HfZr2N3 (P-6m2)

The starting structure is that of ZrN (P-3m1), with 1/3 of the Zr replaced by Hf in one ordered arrangement.

Structure relaxed by PBEsol in the program GPAW. Relaxed separately: the machine-learned potential PET-OMAD-S.

Computing times, on virtual CPUs of a shared server
Method | k-points | One run
PBEsol (GPAW) | 11×11×2 | 7.6 min on 8 CPUs
SCAN (VASP) | 11×11×2 | not given
PET-OMAD-S | n/a | under 1 s on 1 CPU
One run is the wall time to compute the 12-atom cell from scratch, at fixed geometry with those k-points, plus any analysis of its bands, orbitals and charges, which differs between methods.

The density of states is a broadened average over interpolated bands, and can be 20% or more from the value at the Fermi level itself. The k-mesh alone can make changes of about 3% in the density of states, so its trend here is hardly resolved.

Property | PBEsol | PET-OMAD-S
Formation energy (eV/atom) | −1.901 | −1.930
Volume per atom (Å³) | 11.63 | 11.60
Bulk modulus (GPa) | n/a | 232
Density of states within 0.4 eV of E_F (states/eV per atom) | 0.25 | n/a

It has no band gap in PBEsol, and the states at the Fermi level are mainly Zr d and Hf d.

At 0 K, PET-OMAD-S finds no imaginary vibration in a supercell of 48 atoms.

Hexagonal, P-6m2 (No. 187), with a = 3.148 Å, c = 16.268 Å
N 2g (0, 0, 0.0837), 2g (0, 0, 0.2512), 2g (0, 0, 0.4161)
Zr 2i (2/3, 1/3, 0.1670), 1c (1/3, 2/3, 0), 1f (2/3, 1/3, 1/2)
Hf 2h (1/3, 2/3, 0.3335)